Relaxed structures: Y6In2C

In Y6In2C, one C atom in 4 was replaced by N, Si or P. All runs used one cell of 36 atoms, in which the atoms and the lattice relaxed.

Y6In2C (Fm-3m), relaxed in PBEsol:
{"group": "Fm-3m", "cell": {"a": 9.681}, "sites": [["C", "4a", 0, 0, 0], ["In", "8c", 0.25, 0.25, 0.25], ["Y", "24e", 0, 0, 0.2455]]}

Y6In2C (Fm-3m), relaxed in HSE06:
{"group": "Fm-3m", "cell": {"a": 9.812}, "sites": [["C", "4a", 0, 0, 0], ["In", "8c", 0.25, 0.25, 0.25], ["Y", "24e", 0, 0, 0.244]]}

N substituting for C in Y6In2C (Fm-3m), 1 in 4, relaxed in r2SCAN:
{"group": "Pm-3m", "cell": {"a": 9.785}, "sites": [["C", "3c", 0, 0.5, 0.5], ["In", "8g", 0.2492, 0.2492, 0.2492], ["N", "1a", 0, 0, 0], ["Y", "6e", 0, 0, 0.2425], ["Y", "6f", 0.2448, 0.5, 0.5], ["Y", "12h", 0, 0.2547, 0.5]]}

N substituting for C in Y6In2C (Fm-3m), 1 in 4, relaxed in PBEsol:
{"group": "Pm-3m", "cell": {"a": 9.657}, "sites": [["C", "3c", 0, 0.5, 0.5], ["In", "8g", 0.2493, 0.2493, 0.2493], ["N", "1a", 0, 0, 0], ["Y", "6e", 0, 0, 0.2432], ["Y", "6f", 0.2456, 0.5, 0.5], ["Y", "12h", 0, 0.254, 0.5]]}

N substituting for C in Y6In2C (Fm-3m), 1 in 4, relaxed in HSE06:
{"group": "Pm-3m", "cell": {"a": 9.787}, "sites": [["C", "3c", 0, 0.5, 0.5], ["In", "8g", 0.2492, 0.2492, 0.2492], ["N", "1a", 0, 0, 0], ["Y", "6e", 0, 0, 0.2416], ["Y", "6f", 0.2441, 0.5, 0.5], ["Y", "12h", 0, 0.2554, 0.5]]}

Si substituting for C in Y6In2C (Fm-3m), 1 in 4, relaxed in r2SCAN:
{"group": "Pm-3m", "cell": {"a": 9.91}, "sites": [["C", "3c", 0, 0.5, 0.5], ["In", "8g", 0.2512, 0.2512, 0.2512], ["Si", "1a", 0, 0, 0], ["Y", "6e", 0, 0, 0.2643], ["Y", "6f", 0.2448, 0.5, 0.5], ["Y", "12h", 0, 0.2582, 0.5]]}

Si substituting for C in Y6In2C (Fm-3m), 1 in 4, relaxed in PBEsol:
{"group": "Pm-3m", "cell": {"a": 9.777}, "sites": [["C", "3c", 0, 0.5, 0.5], ["In", "8g", 0.2506, 0.2506, 0.2506], ["Si", "1a", 0, 0, 0], ["Y", "6e", 0, 0, 0.2656], ["Y", "6f", 0.2454, 0.5, 0.5], ["Y", "12h", 0, 0.2576, 0.5]]}

Si substituting for C in Y6In2C (Fm-3m), 1 in 4, relaxed in HSE06:
{"group": "Pm-3m", "cell": {"a": 9.914}, "sites": [["C", "3c", 0, 0.5, 0.5], ["In", "8g", 0.2512, 0.2512, 0.2512], ["Si", "1a", 0, 0, 0], ["Y", "6e", 0, 0, 0.2635], ["Y", "6f", 0.2442, 0.5, 0.5], ["Y", "12h", 0, 0.2589, 0.5]]}

P substituting for C in Y6In2C (Fm-3m), 1 in 4, relaxed in r2SCAN:
{"group": "Pm-3m", "cell": {"a": 9.884}, "sites": [["C", "3c", 0, 0.5, 0.5], ["In", "8g", 0.2509, 0.2509, 0.2509], ["P", "1a", 0, 0, 0], ["Y", "6e", 0, 0, 0.2613], ["Y", "6f", 0.2449, 0.5, 0.5], ["Y", "12h", 0, 0.2575, 0.5]]}

P substituting for C in Y6In2C (Fm-3m), 1 in 4, relaxed in PBEsol:
{"group": "Pm-3m", "cell": {"a": 9.752}, "sites": [["C", "3c", 0, 0.5, 0.5], ["In", "8g", 0.2504, 0.2504, 0.2504], ["P", "1a", 0, 0, 0], ["Y", "6e", 0, 0, 0.2623], ["Y", "6f", 0.2455, 0.5, 0.5], ["Y", "12h", 0, 0.257, 0.5]]}

P substituting for C in Y6In2C (Fm-3m), 1 in 4, relaxed in HSE06:
{"group": "Pm-3m", "cell": {"a": 9.886}, "sites": [["C", "3c", 0, 0.5, 0.5], ["In", "8g", 0.251, 0.251, 0.251], ["P", "1a", 0, 0, 0], ["Y", "6e", 0, 0, 0.26], ["Y", "6f", 0.2443, 0.5, 0.5], ["Y", "12h", 0, 0.2581, 0.5]]}
